Relaxed structures: LaCu3P2

In LaCu3P2, every P atom was replaced by As or Sb. Each began in the structure of LaCu3P2, and the atoms and the lattice relaxed within its symmetry.

LaCu3P2 (P-3m1), unstable to distortion according to a learned potential, relaxed in PBEsol (VASP):
{"group": "P-3m1", "cell": {"a": 3.995, "c": 6.731}, "sites": [["Cu", "1b", 0, 0, 0.5], ["Cu", "2d", "1/3", "2/3", 0.3496], ["La", "1a", 0, 0, 0], ["P", "2d", "1/3", "2/3", 0.7272]]}

LaCu3As2 (P-3m1), unstable to distortion according to a learned potential, relaxed in PBEsol (VASP):
{"group": "P-3m1", "cell": {"a": 4.123, "c": 6.865}, "sites": [["As", "2d", "1/3", "2/3", 0.7332], ["Cu", "1b", 0, 0, 0.5], ["Cu", "2d", "1/3", "2/3", 0.3563], ["La", "1a", 0, 0, 0]]}

LaCu3Sb2 (P-3m1), unstable to distortion according to a learned potential, relaxed in PBEsol (VASP):
{"group": "P-3m1", "cell": {"a": 4.328, "c": 7.242}, "sites": [["Cu", "1b", 0, 0, 0.5], ["Cu", "2d", "1/3", "2/3", 0.3595], ["La", "1a", 0, 0, 0], ["Sb", "2d", "1/3", "2/3", 0.7323]]}

LaCu3As2 (P-3m1), held on the lattice of LaCu3P2, relaxed in r2SCAN (VASP):
{"group": "P-3m1", "cell": {"a": 4.031, "c": 6.833}, "sites": [["As", "2d", "1/3", "2/3", 0.7331], ["Cu", "1b", 0, 0, 0.5], ["Cu", "2d", "1/3", "2/3", 0.3569], ["La", "1a", 0, 0, 0]]}

LaCu3As2 (P-3m1), held on the lattice of LaCu3P2, relaxed in PBEsol (VASP):
{"group": "P-3m1", "cell": {"a": 3.995, "c": 6.731}, "sites": [["As", "2d", "1/3", "2/3", 0.7335], ["Cu", "1b", 0, 0, 0.5], ["Cu", "2d", "1/3", "2/3", 0.3526], ["La", "1a", 0, 0, 0]]}
